TaIrCoAl (P4mm)

TaIrCoAl was built from TaRuCoAl (P4mm; itself made from RuAl by substitution) by replacing Ru by Ir.

We optimised the atoms and lattice with plane-wave PBEsol in VASP, keeping the symmetry. For comparison we relaxed it with the machine-learned potential PET-OMat-S.

Computing times, on virtual CPUs of a shared server
Method | k-points | One run
PBEsol (VASP) | 12×12×6 | 40 s on 1 CPU
r2SCAN (VASP) | 12×12×6 | 3.3 min on 1 CPU
PET-OMat-S | n/a | under 1 s on 1 CPU
One run is the wall time to compute the 4-atom cell from scratch, at fixed geometry with those k-points, plus any analysis of its bands, orbitals and charges, which differs between methods.

The cell's proportions changed by 24% as it relaxed. The properties listed below are for a state with no moment on Co. The plasma energy is the unscreened one, from the bands' slopes on the Fermi surface, which was sampled on a fine grid of its own, and not on the k-mesh. It is not the plasmon's energy, which is shifted by transitions between bands. Among metals that have been measured, Drude fits to optical data mostly come within 10% of such values for simple and noble metals. They are up to about 40% lower for transition metals and their compounds, and lower still for strongly correlated ones. The mean over directions is a root mean square. Spin-orbit coupling can matter with Ir and Ta: in tests on metals with 5d elements, it lowered the plasma energy by 5% typically and 17% at most. The product ρλ of resistivity and mean free path follows from the Fermi surface alone, which was sampled on a fine grid of its own, and not on the k-mesh. It assumes one mean free path λ for all electrons, and gives neither ρ nor λ by itself. The smaller it is, the less resistivity a thin film's or wire's surfaces add. As a guide to real films it is rough: among metals that have been measured, fits to resistivity against thickness match it for some, and are larger for most, at times tenfold. The mean over directions is a harmonic one. Spin-orbit coupling can matter with Ir and Ta: in tests on W and Pt, it raised ρλ by 10 to 25%.

Method | Formation energy (eV/atom) | Volume per atom (Å³) | Drude plasma energy (mean over directions), in eV | Resistivity times mean free path, ρλ (mean over directions), in 10⁻¹⁶ Ω m²
PBEsol | −0.602 | 13.54 | 5.40 | 9.0
PET-OMat-S | −0.594 | 13.96 | n/a | n/a

It has no band gap in PBEsol, and the states at the Fermi level are mainly Co d and Ta d.

At 0 K, PBEsol finds no imaginary vibration at the zone centre.

data_TaIrCoAl
_symmetry_space_group_name_H-M 'P4mm'
_symmetry_Int_Tables_number 99
_cell_length_a 2.845
_cell_length_b 2.845
_cell_length_c 6.688
_cell_angle_alpha 90
_cell_angle_beta 90
_cell_angle_gamma 90
loop_
_atom_site_label
_atom_site_fract_x
_atom_site_fract_y
_atom_site_fract_z
Al1 0 0 0.4863
Co1 0.5 0.5 0.272
Ir1 0.5 0.5 0.7282
Ta1 0 0 0.0135